Relaxed structures: Ni8GeSi3

In Ni8GeSi3, one Ni atom in 16 (site 5 of 8) was replaced by Ti, Co or Zn. All runs used one cell of 24 atoms, in which the atoms and the lattice relaxed.

Ti substituting for Ni (site 5 of 8) in Ni8GeSi3 (Pm), 1 in 16, relaxed in PBEsol:
24
Lattice="4.96 3.7195 -0.1387 -4.96 3.7195 0.1387 -0.1989 3.7195 7.2185" pbc="T T T"
Ni -1.748 1.848 0.548
Ni -1.748 5.591 0.548
Si 0.909 1.785 0.871
Si 0.909 5.654 0.871
Ni -0.266 3.72 1.536
Ni -0.308 7.439 1.654
Ni 2.182 3.72 2.05
Ni -2.745 3.72 2.148
Si 3.428 5.565 2.718
Si -1.532 5.593 2.857
Ni 0.762 5.529 3.143
Ni -4.198 5.63 3.282
Ni -0.985 3.72 4.034
Ni -0.936 7.439 4.119
Si 1.415 7.439 4.132
Si 1.332 3.72 4.417
Ni 2.587 5.59 5.014
Ni -2.373 5.569 5.152
Ni 0.158 5.588 5.589
Ni 0.158 9.29 5.589
Ge 3.944 7.439 6.32
Ge -1.23 7.439 6.462
Ti 1.45 7.439 6.656
Ni -3.55 7.439 6.909

Co substituting for Ni (site 5 of 8) in Ni8GeSi3 (Pm), 1 in 16, relaxed in PBEsol:
24
Lattice="4.9628 3.7054 -0.0082 -4.9628 3.7054 0.0082 -0.0116 3.7054 7.0523" pbc="T T T"
Ni -1.671 1.858 0.485
Ni -1.671 5.553 0.485
Si 1.026 1.865 0.782
Si 1.026 5.546 0.782
Ni -0.207 3.705 1.51
Ni -0.193 7.411 1.473
Ni -2.694 3.705 2.089
Ni 2.276 3.705 2.076
Si -1.439 5.555 2.743
Si 3.523 5.562 2.734
Ni -4.115 5.546 3.085
Ni 0.848 5.57 3.077
Ni -0.839 3.705 3.934
Ni -0.847 7.411 3.922
Si 1.432 3.705 4.309
Si 1.427 7.411 4.345
Ni 2.683 5.546 4.953
Ni -2.279 5.57 4.961
Ni 0.241 5.524 5.547
Ni 0.241 9.297 5.547
Ge -0.997 7.411 6.265
Ge 3.86 7.411 6.251
Ni -3.336 7.411 6.641
Co 1.563 7.411 6.632

Zn substituting for Ni (site 5 of 8) in Ni8GeSi3 (Pm), 1 in 16, relaxed in PBEsol:
24
Lattice="4.9615 3.7466 -0.0263 -4.9615 3.7466 0.0263 -0.0372 3.7466 7.1025" pbc="T T T"
Ni -1.666 1.843 0.445
Ni -1.666 5.65 0.445
Si 1.001 1.812 0.896
Si 1.001 5.682 0.896
Ni -0.192 3.747 1.438
Ni -0.233 7.493 1.552
Ni -2.686 3.747 2.069
Ni 2.244 3.747 2.07
Si -1.463 5.628 2.737
Si 3.498 5.611 2.711
Ni 0.823 5.584 3.152
Ni -4.139 5.656 3.178
Ni -0.891 3.747 3.903
Ni -0.874 7.493 3.956
Si 1.439 7.493 4.219
Si 1.422 3.747 4.377
Ni -2.299 5.597 4.987
Ni 2.663 5.643 4.961
Ni 0.247 5.727 5.649
Ni 0.247 9.26 5.649
Ge 4.08 7.493 6.229
Ge -1.194 7.493 6.278
Ni -3.467 7.493 6.737
Zn 1.659 7.493 6.695
